Relaxed structures: Hf6CuTe2

Films of Hf6CuTe2 with (10-10) faces were cut to different thicknesses. Each has the bulk's composition, and bare surfaces. Indices refer to the conventional cell of the ordered crystal (P-62m). The in-plane lattice was held at the bulk's, and all atoms relaxed.

Hf6CuTe2 (P-62m), relaxed in r2SCAN+D3(BJ)-ATM:
{"group": "P-62m", "cell": {"a": 7.525, "c": 3.752}, "sites": [["Cu", "1a", 0, 0, 0], ["Hf", "3f", 0, 0.5959, 0], ["Hf", "3g", 0, 0.2389, 0.5], ["Te", "2d", "1/3", "2/3", 0.5]]}

The (10-10) surface of Hf6CuTe2 (P-62m), 6.5 Å film, relaxed in r2SCAN:
9
Lattice="7.5462 0 0 0 3.7672 0 0 0 18.2386" pbc="T T F"
Te 7.484 1.884 6.82
Hf 2.226 0 6.87
Hf 4.663 1.884 7.547
Cu 3.918 0 9.119
Hf 6.867 0 9.119
Hf 1.971 1.884 9.119
Hf 4.663 1.884 10.692
Hf 2.226 0 11.368
Te 7.484 1.884 11.419

The (10-10) surface of Hf6CuTe2 (P-62m), 6.5 Å film, relaxed in PBEsol:
9
Lattice="7.5006 0 0 0 3.7215 0 0 0 18.2386" pbc="T T F"
Hf 2.24 0 6.845
Te 7.445 1.861 6.844
Hf 4.635 1.861 7.537
Cu 3.869 0 9.119
Hf 6.81 0 9.119
Hf 1.935 1.861 9.119
Hf 4.635 1.861 10.702
Hf 2.24 0 11.394
Te 7.445 1.861 11.394

The (10-10) surface of Hf6CuTe2 (P-62m), 6.5 Å film, relaxed in r2SCAN+D3(BJ)-ATM:
9
Lattice="7.5246 0 0 0 3.7521 0 0 0 18.2386" pbc="T T F"
Hf 2.231 0 6.85
Te 7.465 1.876 6.823
Hf 4.648 1.876 7.539
Cu 3.896 0 9.119
Hf 6.843 0 9.119
Hf 1.96 1.876 9.119
Hf 4.648 1.876 10.7
Hf 2.231 0 11.389
Te 7.465 1.876 11.416

The (10-10) surface of Hf6CuTe2 (P-62m), 13.0 Å film, relaxed in r2SCAN:
18
Lattice="7.5462 0 0 0 3.7672 0 0 0 24.7342" pbc="T T F"
Hf 2.244 0 6.762
Te 7.473 1.884 6.831
Hf 4.602 1.884 7.466
Cu 3.842 0 9.088
Hf 6.854 0 9.122
Hf 1.963 1.884 9.116
Hf 4.695 1.884 10.65
Te 0.017 1.884 11.296
Hf 2.269 0 11.741
Hf 6.042 0 12.993
Te 3.79 1.884 13.438
Hf 0.921 1.884 14.084
Cu 0.069 0 15.646
Hf 3.081 0 15.613
Hf 5.736 1.884 15.618
Hf 0.829 1.884 17.268
Te 3.7 1.884 17.903
Hf 6.017 0 17.973

The (10-10) surface of Hf6CuTe2 (P-62m), 13.0 Å film, relaxed in PBEsol:
18
Lattice="7.5006 0 0 0 3.7215 0 0 0 24.7342" pbc="T T F"
Hf 2.238 0 6.799
Te 7.433 1.861 6.866
Hf 4.59 1.861 7.507
Cu 3.815 0 9.12
Hf 6.801 0 9.138
Hf 1.939 1.861 9.124
Hf 4.669 1.861 10.675
Te 0.013 1.861 11.298
Hf 2.255 0 11.739
Hf 6.005 0 12.995
Te 3.763 1.861 13.436
Hf 0.919 1.861 14.059
Cu 0.064 0 15.614
Hf 3.05 0 15.596
Hf 5.689 1.861 15.61
Hf 0.84 1.861 17.227
Hf 5.988 0 17.936
Te 3.683 1.861 17.868

The (10-10) surface of Hf6CuTe2 (P-62m), 13.0 Å film, relaxed in r2SCAN+D3(BJ)-ATM:
18
Lattice="7.5246 0 0 0 3.7521 0 0 0 24.7342" pbc="T T F"
Hf 2.239 0 6.764
Te 7.451 1.876 6.842
Hf 4.591 1.876 7.472
Cu 3.829 0 9.097
Hf 6.835 0 9.131
Hf 1.955 1.876 9.122
Hf 4.682 1.876 10.656
Te 0.017 1.876 11.299
Hf 2.261 0 11.744
Hf 6.023 0 12.99
Te 3.779 1.876 13.435
Hf 0.92 1.876 14.078
Cu 0.067 0 15.637
Hf 3.073 0 15.603
Hf 5.717 1.876 15.612
Hf 0.829 1.876 17.263
Te 3.689 1.876 17.892
Hf 6.002 0 17.97

The (10-10) surface of Hf6CuTe2 (P-62m), 19.5 Å film, relaxed in r2SCAN:
27
Lattice="7.5462 0 0 0 3.7672 0 0 0 31.2298" pbc="T T F"
Hf 2.227 0 6.736
Te 7.458 1.884 6.807
Hf 4.585 1.884 7.443
Cu 3.827 0 9.071
Hf 6.837 0 9.097
Hf 1.953 1.884 9.093
Hf 4.686 1.884 10.626
Te 0.007 1.884 11.27
Hf 2.264 0 11.728
Hf 6.044 0 12.982
Te 3.798 1.884 13.431
Hf 0.924 1.884 14.053
Cu 0.028 0 15.615
Hf 3.081 0 15.615
Hf 5.77 1.884 15.615
Hf 0.924 1.884 17.176
Te 3.798 1.884 17.799
Hf 6.044 0 18.247
Hf 2.264 0 19.502
Te 0.007 1.884 19.96
Hf 4.686 1.884 20.604
Hf 6.837 0 22.132
Hf 1.953 1.884 22.137
Cu 3.827 0 22.159
Hf 4.585 1.884 23.787
Te 7.458 1.884 24.422
Hf 2.227 0 24.494

The (10-10) surface of Hf6CuTe2 (P-62m), 19.5 Å film, relaxed in PBEsol:
27
Lattice="7.5006 0 0 0 3.7215 0 0 0 31.2298" pbc="T T F"
Hf 2.225 0 6.79
Te 7.421 1.861 6.86
Hf 4.576 1.861 7.504
Cu 3.801 0 9.121
Hf 6.786 0 9.131
Hf 1.93 1.861 9.12
Hf 4.663 1.861 10.669
Te 0.007 1.861 11.291
Hf 2.252 0 11.747
Hf 6.005 0 13.002
Te 3.77 1.861 13.446
Hf 0.918 1.861 14.052
Cu 0.025 0 15.615
Hf 3.053 0 15.615
Hf 5.722 1.861 15.615
Hf 0.918 1.861 17.178
Te 3.77 1.861 17.784
Hf 6.005 0 18.228
Hf 2.252 0 19.483
Te 0.007 1.861 19.939
Hf 4.663 1.861 20.561
Cu 3.801 0 22.109
Hf 6.786 0 22.099
Hf 1.93 1.861 22.11
Hf 4.576 1.861 23.726
Hf 2.225 0 24.439
Te 7.421 1.861 24.37

The (10-10) surface of Hf6CuTe2 (P-62m), 19.5 Å film, relaxed in r2SCAN+D3(BJ)-ATM:
27
Lattice="7.5246 0 0 0 3.7521 0 0 0 31.2298" pbc="T T F"
Hf 2.224 0 6.747
Te 7.436 1.876 6.827
Hf 4.575 1.876 7.458
Cu 3.815 0 9.088
Hf 6.819 0 9.116
Hf 1.945 1.876 9.108
Hf 4.674 1.876 10.642
Te 0.008 1.876 11.282
Hf 2.256 0 11.74
Hf 6.025 0 12.988
Te 3.786 1.876 13.437
Hf 0.922 1.876 14.056
Cu 0.027 0 15.615
Hf 3.074 0 15.615
Hf 5.75 1.876 15.615
Hf 0.922 1.876 17.173
Te 3.786 1.876 17.793
Hf 6.025 0 18.242
Hf 2.256 0 19.49
Te 0.008 1.876 19.948
Hf 4.674 1.876 20.588
Cu 3.815 0 22.141
Hf 6.819 0 22.114
Hf 1.945 1.876 22.122
Hf 4.575 1.876 23.772
Te 7.436 1.876 24.402
Hf 2.224 0 24.483
